Relaxed structures: InAlPAs

Biaxial strain was applied to InAlPAs in the (001) plane. Positive strain is tensile. Indices refer to the conventional cell of the ordered crystal (Pmm2). On the tetragonal axes of the simpler crystal in which P and As aren't told apart, (001) is of the type {001}. The atoms and the rest of the lattice relaxed, so that the only stress is the imposed one.

InAlPAs (Pmm2), -1.2% biaxial strain in the (001) plane, relaxed in PBE (ABINIT):
{"group": "Pmm2", "cell": {"a": 4.06, "b": 4.088, "c": 5.92}, "sites": [["Al", "1b", 0, 0.5, 0.2582], ["As", "1a", 0, 0, 0.0229], ["In", "1c", 0.5, 0, 0.7409], ["P", "1d", 0.5, 0.5, 0.478]]}

InAlPAs (Pmm2), +1.2% biaxial strain in the (001) plane, relaxed in PBE (ABINIT):
{"group": "Pmm2", "cell": {"a": 4.158, "b": 4.187, "c": 5.776}, "sites": [["Al", "1b", 0, 0.5, 0.2584], ["As", "1a", 0, 0, 0.0236], ["In", "1c", 0.5, 0, 0.7407], ["P", "1d", 0.5, 0.5, 0.4773]]}

InAlPAs (Pmm2), +2.4% biaxial strain in the (001) plane, relaxed in PBE (ABINIT):
{"group": "Pmm2", "cell": {"a": 4.207, "b": 4.237, "c": 5.702}, "sites": [["Al", "1b", 0, 0.5, 0.2585], ["As", "1a", 0, 0, 0.024], ["In", "1c", 0.5, 0, 0.7406], ["P", "1d", 0.5, 0.5, 0.4769]]}

InAlPAs (Pmm2), +2.4% biaxial strain in the (001) plane, other dimensions held, relaxed in PBE (ABINIT):
{"group": "Pmm2", "cell": {"a": 4.207, "b": 4.237, "c": 5.848}, "sites": [["Al", "1b", 0, 0.5, 0.2583], ["As", "1a", 0, 0, 0.0232], ["In", "1c", 0.5, 0, 0.7409], ["P", "1d", 0.5, 0.5, 0.4776]]}
